Relaxed structures: SrFeNO2

In SrFeNO2, every O atom was replaced by C, S or Se. Each began in the structure of SrFeNO2, and the atoms and the lattice relaxed within its symmetry.

SrFeNO2 (P4/mmm), spin-polarized, relaxed in PBE (GPAW):
{"group": "P4/mmm", "cell": {"a": 3.995, "c": 3.617}, "sites": [["Fe", "1d", 0.5, 0.5, 0.5], ["N", "1c", 0.5, 0.5, 0], ["O", "2e", 0, 0.5, 0.5], ["Sr", "1a", 0, 0, 0]]}

SrFeNC2 (P4/mmm), held on the lattice of SrFeNO2, spin-polarized, relaxed in PBE (GPAW):
{"group": "P4/mmm", "cell": {"a": 3.995, "c": 3.617}, "sites": [["C", "2e", 0, 0.5, 0.5], ["Fe", "1d", 0.5, 0.5, 0.5], ["N", "1c", 0.5, 0.5, 0], ["Sr", "1a", 0, 0, 0]]}
